Crystal record: Y2RuSi (P4/mmm)

This crystal was derived from Y2RuAl (P4/mmm) by replacing Al by Si.

Structure relaxed by r2SCAN in our DFT code. Relaxed separately: the hybrid HSE06 (our DFT code).

Computing times, on virtual CPUs of a shared Intel Xeon server
Method | k-points | One run
r2SCAN (our DFT code) | 11×11×6 | 40 s on 1 CPU
revTPSS (VASP) | 11×11×6 | not given
OFR2 (VASP) | 11×11×6 | not given
HSE06 (our DFT code) | 9×9×5 | 82 s on 2 CPUs
PBEsol+DMFT (w2dynamics) | 14×14×8 | not given
One run is the wall time to compute the 4-atom cell from scratch, at fixed geometry with those k-points, plus any analysis of its bands, orbitals and charges, which differs between methods. DMFT's k-points and times are for primitive cells, which can have fewer atoms, and one run covers its bands and all the iterations of its loop.

The plasma energy is the unscreened one, from the bands' slopes on the Fermi surface, which was sampled on a fine grid of its own, and not on the k-mesh. It is not the plasmon's energy, which is shifted by transitions between bands. Among metals that have been measured, Drude fits to optical data mostly come within 10% of such values for simple and noble metals. They are up to about 40% lower for transition metals and their compounds, and lower still for strongly correlated ones. The mean over directions is a root mean square. The product ρλ of resistivity and mean free path follows from the Fermi surface alone, which was sampled on a fine grid of its own, and not on the k-mesh. It assumes one mean free path λ for all electrons, and gives neither ρ nor λ by itself. The smaller it is, the less resistivity a thin film's or wire's surfaces add. As a guide to real films it is rough: among metals that have been measured, fits to resistivity against thickness match it for some, and are larger for most, at times tenfold. The mean over directions is a harmonic one, and can be far from the value in any one direction: here the values in the basal plane and along c differ by a factor of up to 1.5. HSE06 tends to make a metal's bands too wide and its moments too large, so a GGA is often nearer to measurement.

The crystal is tetragonal (P4/mmm). Its primitive cell in fractional coordinates:
a, b, c = 3.515, 3.515, 6.707 Å; α, β, γ = 90°, 90°, 90°
Si 0.5 0.5 0.5
Y 0 0 0.2408
Y 0 0 0.7592
Ru 0.5 0.5 0

At 0 K, PBEsol in our DFT code finds an imaginary vibration in a supercell of 128 atoms, which may only come from too few k-points, though PBEsol in the program VASP finds no imaginary vibration at the zone centre.

Formation energy (eV/atom): r2SCAN gives −0.487, HSE06 gives −0.541
Volume per atom (Å³): r2SCAN gives 20.71, HSE06 gives 20.47
Drude plasma energy (mean over directions), in eV: r2SCAN gives 4.81
Resistivity times mean free path, ρλ (mean over directions), in 10⁻¹⁶ Ω m²: r2SCAN gives 14.6

It has no band gap in r2SCAN, and the states at the Fermi level are mainly Ru d and Y d. It has none in HSE06 either. Dynamical mean-field theory (PBEsol+DMFT in w2dynamics; U = 4.7 eV and J = 0.62 eV on Ru d) describes the paramagnet at 600 K. Such results depend on U and J. The paramagnet is a Fermi liquid. It has a mass enhancement of 1.1 and no large unscreened d moment.